Relaxed structures: Ga2Al4N3As3

In Ga2Al4N3As3, one Al atom in 12 (next to 4 As) was replaced by Si or Hg. All runs used one cell of 36 atoms, in which the atoms and the lattice relaxed.

Ga2Al4N3As3 (P3m1), relaxed in r2SCAN+SOC:
{"group": "P3m1", "cell": {"a": 3.561, "c": 17.711}, "sites": [["Al", "1a", 0, 0, 0.1367], ["Al", "1b", "1/3", "2/3", 0.0037], ["Al", "1b", "1/3", "2/3", 0.3355], ["Al", "1b", "1/3", "2/3", 0.671], ["As", "1a", 0, 0, 0.7307], ["As", "1b", "1/3", "2/3", 0.1981], ["As", "1b", "1/3", "2/3", 0.5334], ["Ga", "1a", 0, 0, 0.4721], ["Ga", "1a", 0, 0, 0.869], ["N", "1a", 0, 0, 0.0302], ["N", "1a", 0, 0, 0.3615], ["N", "1b", "1/3", "2/3", 0.8981]]}

Si substituting for Al (next to 4 As) in Ga2Al4N3As3 (P3m1), 1 in 12, relaxed in r2SCAN:
{"group": "P31m", "cell": {"a": 6.168, "c": 17.689}, "sites": [["Al", "1a", 0, 0, 0.6655], ["Al", "1a", 0, 0, 0.9951], ["Al", "2b", "1/3", "2/3", 0.3335], ["Al", "2b", "1/3", "2/3", 0.6646], ["Al", "2b", "1/3", "2/3", 0.9956], ["Al", "3c", 0, 0.334, 0.8635], ["As", "1a", 0, 0, 0.4604], ["As", "1a", 0, 0, 0.8032], ["As", "2b", "1/3", "2/3", 0.4692], ["As", "2b", "1/3", "2/3", 0.8023], ["As", "3c", 0, 0.331, 0.2703], ["Ga", "3c", 0, 0.3282, 0.5281], ["Ga", "3c", 0, 0.3322, 0.1272], ["N", "1a", 0, 0, 0.1016], ["N", "2b", "1/3", "2/3", 0.1022], ["N", "3c", 0, 0.3303, 0.6384], ["N", "3c", 0, 0.3338, 0.9705], ["Si", "1a", 0, 0, 0.3253]]}

Si substituting for Al (next to 4 As) in Ga2Al4N3As3 (P3m1), 1 in 12, relaxed in PBEsol:
{"group": "P31m", "cell": {"a": 6.136, "c": 17.769}, "sites": [["Al", "1a", 0, 0, 0.6647], ["Al", "1a", 0, 0, 0.9954], ["Al", "2b", "1/3", "2/3", 0.3349], ["Al", "2b", "1/3", "2/3", 0.6632], ["Al", "2b", "1/3", "2/3", 0.9957], ["Al", "3c", 0, 0.3343, 0.8644], ["As", "1a", 0, 0, 0.4571], ["As", "1a", 0, 0, 0.8026], ["As", "2b", "1/3", "2/3", 0.4705], ["As", "2b", "1/3", "2/3", 0.8012], ["As", "3c", 0, 0.3343, 0.2693], ["Ga", "3c", 0, 0.3238, 0.5287], ["Ga", "3c", 0, 0.333, 0.1275], ["N", "1a", 0, 0, 0.102], ["N", "2b", "1/3", "2/3", 0.1022], ["N", "3c", 0, 0.33, 0.6389], ["N", "3c", 0, 0.3338, 0.9712], ["Si", "1a", 0, 0, 0.323]]}

Si substituting for Al (next to 4 As) in Ga2Al4N3As3 (P3m1), 1 in 12, relaxed in r2SCAN+SOC:
{"group": "P31m", "cell": {"a": 6.167, "c": 17.689}, "sites": [["Al", "1a", 0, 0, 0.6654], ["Al", "1a", 0, 0, 0.9951], ["Al", "2b", "1/3", "2/3", 0.3335], ["Al", "2b", "1/3", "2/3", 0.6646], ["Al", "2b", "1/3", "2/3", 0.9956], ["Al", "3c", 0, 0.334, 0.8635], ["As", "1a", 0, 0, 0.4605], ["As", "1a", 0, 0, 0.8032], ["As", "2b", "1/3", "2/3", 0.4693], ["As", "2b", "1/3", "2/3", 0.8023], ["As", "3c", 0, 0.331, 0.2703], ["Ga", "3c", 0, 0.3282, 0.528], ["Ga", "3c", 0, 0.3323, 0.1273], ["N", "1a", 0, 0, 0.1016], ["N", "2b", "1/3", "2/3", 0.1022], ["N", "3c", 0, 0.3304, 0.6384], ["N", "3c", 0, 0.3338, 0.9705], ["Si", "1a", 0, 0, 0.3253]]}

Hg substituting for Al (next to 4 As) in Ga2Al4N3As3 (P3m1), 1 in 12, relaxed in r2SCAN:
{"group": "P31m", "cell": {"a": 6.121, "c": 18.018}, "sites": [["Al", "1a", 0, 0, 0.6618], ["Al", "1a", 0, 0, 0.9951], ["Al", "2b", "1/3", "2/3", 0.3263], ["Al", "2b", "1/3", "2/3", 0.6677], ["Al", "2b", "1/3", "2/3", 0.9941], ["Al", "3c", 0, 0.3298, 0.863], ["As", "1a", 0, 0, 0.4869], ["As", "1a", 0, 0, 0.7981], ["As", "2b", "1/3", "2/3", 0.4632], ["As", "2b", "1/3", "2/3", 0.8029], ["As", "3c", 0, 0.3315, 0.2638], ["Ga", "3c", 0, 0.3333, 0.1279], ["Ga", "3c", 0, 0.3507, 0.5316], ["Hg", "1a", 0, 0, 0.3504], ["N", "1a", 0, 0, 0.0989], ["N", "2b", "1/3", "2/3", 0.0981], ["N", "3c", 0, 0.3309, 0.9676], ["N", "3c", 0, 0.3459, 0.6408]]}

Hg substituting for Al (next to 4 As) in Ga2Al4N3As3 (P3m1), 1 in 12, relaxed in PBEsol:
{"group": "P31m", "cell": {"a": 6.081, "c": 18.141}, "sites": [["Al", "1a", 0, 0, 0.6598], ["Al", "1a", 0, 0, 0.9952], ["Al", "2b", "1/3", "2/3", 0.3262], ["Al", "2b", "1/3", "2/3", 0.6668], ["Al", "2b", "1/3", "2/3", 0.9943], ["Al", "3c", 0, 0.3288, 0.8644], ["As", "1a", 0, 0, 0.4876], ["As", "1a", 0, 0, 0.7967], ["As", "2b", "1/3", "2/3", 0.4622], ["As", "2b", "1/3", "2/3", 0.8021], ["As", "3c", 0, 0.3264, 0.263], ["Ga", "3c", 0, 0.3332, 0.1274], ["Ga", "3c", 0, 0.3534, 0.5324], ["Hg", "1a", 0, 0, 0.3524], ["N", "1a", 0, 0, 0.0988], ["N", "2b", "1/3", "2/3", 0.0983], ["N", "3c", 0, 0.3312, 0.9684], ["N", "3c", 0, 0.3456, 0.641]]}

Hg substituting for Al (next to 4 As) in Ga2Al4N3As3 (P3m1), 1 in 12, relaxed in r2SCAN+SOC:
{"group": "P31m", "cell": {"a": 6.122, "c": 18.007}, "sites": [["Al", "1a", 0, 0, 0.6619], ["Al", "1a", 0, 0, 0.9952], ["Al", "2b", "1/3", "2/3", 0.3268], ["Al", "2b", "1/3", "2/3", 0.6675], ["Al", "2b", "1/3", "2/3", 0.9942], ["Al", "3c", 0, 0.33, 0.863], ["As", "1a", 0, 0, 0.4856], ["As", "1a", 0, 0, 0.7983], ["As", "2b", "1/3", "2/3", 0.4635], ["As", "2b", "1/3", "2/3", 0.8027], ["As", "3c", 0, 0.3325, 0.264], ["Ga", "3c", 0, 0.3333, 0.1281], ["Ga", "3c", 0, 0.3495, 0.5314], ["Hg", "1a", 0, 0, 0.3491], ["N", "1a", 0, 0, 0.099], ["N", "2b", "1/3", "2/3", 0.0982], ["N", "3c", 0, 0.331, 0.9677], ["N", "3c", 0, 0.345, 0.6407]]}
